CaZr2Ag2 (I4/mmm)

This crystal was modelled from CaZr2Pt2 (I4/mmm) by replacing Pt by Ag.

We optimised the atoms and lattice with plane-wave r2SCAN in our DFT code, keeping the symmetry. For comparison we relaxed it with the hybrid HSE06 (our DFT code).

Computing times, on virtual CPUs of a shared AMD EPYC server
Method | k-points | One run
r2SCAN (our DFT code) | 8×8×8 | 40 s on 1 CPU
MS1 (VASP) | 8×8×8 | not given
r2SCAN+SOC (our DFT code) | 8×8×8 | 94 s on 1 CPU
HSE06 (our DFT code) | 7×7×7 | 52 s on 4 CPUs
HISS (our DFT code) | 7×7×7 | 46 s on 6 CPUs
One run is the wall time to compute the 5-atom cell from scratch, at fixed geometry with those k-points, plus any analysis of its bands, orbitals and charges, which differs between methods.

The cell's proportions changed by 48% as it relaxed. A machine-learned potential finds that this structure, once disturbed, distorts and gains at least 49 meV per atom. The plasma energy is the unscreened one, from the bands' slopes on the Fermi surface, which was sampled on a fine grid of its own, and not on the k-mesh. It is not the plasmon's energy, which is shifted by transitions between bands. Among metals that have been measured, Drude fits to optical data mostly come within 10% of such values for simple and noble metals. They are up to about 40% lower for transition metals and their compounds, and lower still for strongly correlated ones. The mean over directions is a root mean square. The product ρλ of resistivity and mean free path follows from the Fermi surface alone, which was sampled on a fine grid of its own, and not on the k-mesh. It assumes one mean free path λ for all electrons, and gives neither ρ nor λ by itself. The smaller it is, the less resistivity a thin film's or wire's surfaces add. As a guide to real films it is rough: among metals that have been measured, fits to resistivity against thickness match it for some, and are larger for most, at times tenfold. The mean over directions is a harmonic one. HSE06 tends to make a metal's bands too wide and its moments too large, so a GGA is often nearer to measurement.

The crystal is tetragonal, I4/mmm (No. 139), with a = 4.143 Å, c = 13.987 Å. Its sites are Ca 2a (0, 0, 0); Zr 4d (0, 1/2, 1/4); Ag 4e (0, 0, 0.4023).

Method | Formation energy (eV/atom) | Volume per atom (Å³) | Drude plasma energy (mean over directions), in eV | Resistivity times mean free path, ρλ (mean over directions), in 10⁻¹⁶ Ω m²
r2SCAN | 0.084 | 24.01 | 3.82 | 13.3
HSE06 | 0.152 | 24.35 | n/a | n/a

It has no band gap in r2SCAN, and the states at the Fermi level are mainly Zr d. It has none in HSE06 or HISS either.

At 0 K, PBEsol in our DFT code finds it unstable, with imaginary vibration at the zone centre (down to 56i cm⁻¹). In r2SCAN it is unstable against its elements.